Relaxed structures: MoN

Biaxial strain was applied to MoN in the (0001) plane. Positive strain is tensile. The atoms and the rest of the lattice relaxed, so that the only stress is the imposed one.

MoN (P63/mmc), -2% biaxial strain in the (0001) plane, relaxed in PBE (GPAW):
{"group": "P6_3/mmc", "cell": {"a": 2.798, "c": 11.513}, "sites": [["Mo", "2a", 0, 0, 0], ["Mo", "2b", 0, 0, 0.25], ["N", "4f", "1/3", "2/3", 0.1293]]}

MoN (P63/mmc), -1% biaxial strain in the (0001) plane, relaxed in PBE (GPAW):
{"group": "P6_3/mmc", "cell": {"a": 2.827, "c": 11.452}, "sites": [["Mo", "2a", 0, 0, 0], ["Mo", "2b", 0, 0, 0.25], ["N", "4f", "1/3", "2/3", 0.1293]]}

MoN (P63/mmc), +1% biaxial strain in the (0001) plane, relaxed in PBE (GPAW):
{"group": "P6_3/mmc", "cell": {"a": 2.884, "c": 11.336}, "sites": [["Mo", "2a", 0, 0, 0], ["Mo", "2b", 0, 0, 0.25], ["N", "4f", "1/3", "2/3", 0.1291]]}

MoN (P63/mmc), +2% biaxial strain in the (0001) plane, relaxed in PBE (GPAW):
{"group": "P6_3/mmc", "cell": {"a": 2.912, "c": 11.275}, "sites": [["Mo", "2a", 0, 0, 0], ["Mo", "2b", 0, 0, 0.25], ["N", "4f", "1/3", "2/3", 0.129]]}

MoN (P63/mmc), +2% biaxial strain in the (0001) plane, other dimensions held, relaxed in PBE (GPAW):
{"group": "P6_3/mmc", "cell": {"a": 2.912, "c": 11.393}, "sites": [["Mo", "2a", 0, 0, 0], ["Mo", "2b", 0, 0, 0.25], ["N", "4f", "1/3", "2/3", 0.1293]]}
